Hexagonal MgYRh from first principles

The starting structure is a calculated one from the Open Quantum Materials Database.

Method
Structure relaxed by r2SCAN in our DFT code. Also run on that structure: the hybrid HSE06 (our DFT code). Relaxed separately: PBEsol (our DFT code).

Computing times, on virtual CPUs of a shared AMD EPYC server
Method | k-points | One run
r2SCAN (our DFT code) | 5×5×8 | 49 s on 1 CPU
r2SCAN (VASP) | 5×5×8 | not given
PBEsol (our DFT code) | 5×5×8 | 30 s on 1 CPU
r2SCAN+SOC (our DFT code) | 5×5×8 | 2 min on 1 CPU
TASK (VASP) | 5×5×8 | not given
HSE06 (our DFT code) | 5×5×8 | 84 s on 6 CPUs
One run is the wall time to compute the 9-atom cell from scratch, at fixed geometry with those k-points, plus any analysis of its bands, orbitals and charges, which differs between methods.

HSE06 tends to make a metal's bands too wide and its moments too large, so a GGA is often nearer to measurement. The density of states is a broadened average over interpolated bands, and can be 20% or more from the value at the Fermi level itself.

Structure
The crystal is hexagonal (P-62m). Its primitive cell in JSON:
{"lattice_angstrom": [[3.6412, 6.3067, 0.0], [-7.2823, 0.0, 0.0], [0.0, 0.0, 4.0316]], "species": ["Mg", "Mg", "Mg", "Y", "Y", "Y", "Rh", "Rh", "Rh"], "fractional": [[0.2428, 0.2428, 0.5], [0.0, 0.7572, 0.5], [0.7572, 0.0, 0.5], [0.5878, 0.5878, 0.0], [0.0, 0.4122, 0.0], [0.4122, 0.0, 0.0], [0.0, 0.0, 0.0], [0.3333, 0.6667, 0.5], [0.6667, 0.3333, 0.5]]}

Properties
Property | Method and value
Formation energy (eV/atom) | r2SCAN gives −0.667, PBEsol gives −0.603
Volume per atom (Å³) | r2SCAN gives 20.57, PBEsol gives 20.06
Bulk modulus (GPa) | PBEsol gives 88
Density of states at E_F (states/eV per atom) | r2SCAN gives 0.52, HSE06 gives 0.44, PBEsol gives 0.55
Shear modulus (GPa) | PBEsol gives 33
Debye temperature from elasticity (K) | PBEsol gives 291

It has no band gap in r2SCAN. It has none in HSE06 either.

Stability
At 0 K, PBEsol finds no imaginary vibration at the zone centre.